Relaxed structures: HfWAlC

In HfWAlC at 8 GPa, every Hf atom was replaced by Ti, Zr or Nb. Each began in the structure of HfWAlC, and the atoms and the lattice relaxed at 8 GPa within its symmetry.

TiWAlC (P-6m2), at 8 GPa, relaxed in PBEsol (VASP):
{"group": "P-6m2", "cell": {"a": 2.961, "c": 13.382}, "sites": [["Al", "1d", "1/3", "2/3", 0.5], ["Al", "1e", "2/3", "1/3", 0], ["C", "2g", 0, 0, 0.2484], ["Ti", "2h", "1/3", "2/3", 0.1634], ["W", "2i", "2/3", "1/3", 0.3396]]}

ZrWAlC (P-6m2), at 8 GPa, relaxed in PBEsol (VASP):
{"group": "P-6m2", "cell": {"a": 3.088, "c": 13.716}, "sites": [["Al", "1d", "1/3", "2/3", 0.5], ["Al", "1e", "2/3", "1/3", 0], ["C", "2g", 0, 0, 0.2668], ["W", "2i", "2/3", "1/3", 0.3494], ["Zr", "2h", "1/3", "2/3", 0.17]]}

NbWAlC (P-6m2), at 8 GPa, relaxed in PBEsol (VASP):
{"group": "P-6m2", "cell": {"a": 3.003, "c": 13.503}, "sites": [["Al", "1d", "1/3", "2/3", 0.5], ["Al", "1e", "2/3", "1/3", 0], ["C", "2g", 0, 0, 0.2567], ["Nb", "2h", "1/3", "2/3", 0.1627], ["W", "2i", "2/3", "1/3", 0.3441]]}
